Relaxed structures: Sr3Ru2O7

A uniaxial stress strained Sr3Ru2O7 along [001]. Positive strain is tensile. Indices refer to the conventional cell of the ordered crystal (I4/mmm). The atoms and the rest of the lattice relaxed, so that the only stress is the imposed one.

Sr3Ru2O7 (I4/mmm), -1.2% uniaxial strain along [001], spin-polarized, relaxed in PBEsol (VASP):
{"group": "I4/mmm", "cell": {"a": 3.919, "c": 20.063}, "sites": [["O", "2a", 0, 0, 0], ["O", "4e", 0, 0, 0.1965], ["O", "8g", 0, 0.5, 0.0965], ["Ru", "4e", 0, 0, 0.0979], ["Sr", "2b", 0, 0, 0.5], ["Sr", "4e", 0, 0, 0.316]]}

Sr3Ru2O7 (I4/mmm), -2.4% uniaxial strain along [001], spin-polarized, relaxed in PBEsol (VASP):
{"group": "I4/mmm", "cell": {"a": 3.933, "c": 19.819}, "sites": [["O", "2a", 0, 0, 0], ["O", "4e", 0, 0, 0.1971], ["O", "8g", 0, 0.5, 0.0963], ["Ru", "4e", 0, 0, 0.0982], ["Sr", "2b", 0, 0, 0.5], ["Sr", "4e", 0, 0, 0.3165]]}

Sr3Ru2O7 (I4/mmm), -3.6% uniaxial strain along [001], spin-polarized, relaxed in PBEsol (VASP):
{"group": "I4/mmm", "cell": {"a": 3.944, "c": 19.575}, "sites": [["O", "2a", 0, 0, 0], ["O", "4e", 0, 0, 0.1979], ["O", "8g", 0, 0.5, 0.0962], ["Ru", "4e", 0, 0, 0.0985], ["Sr", "2b", 0, 0, 0.5], ["Sr", "4e", 0, 0, 0.3171]]}

Sr3Ru2O7 (I4/mmm), -3.6% uniaxial strain along [001], other dimensions held, spin-polarized, relaxed in PBEsol (VASP):
{"group": "I4/mmm", "cell": {"a": 3.901, "c": 19.575}, "sites": [["O", "2a", 0, 0, 0], ["O", "4e", 0, 0, 0.198], ["O", "8g", 0, 0.5, 0.0962], ["Ru", "4e", 0, 0, 0.0985], ["Sr", "2b", 0, 0, 0.5], ["Sr", "4e", 0, 0, 0.3166]]}
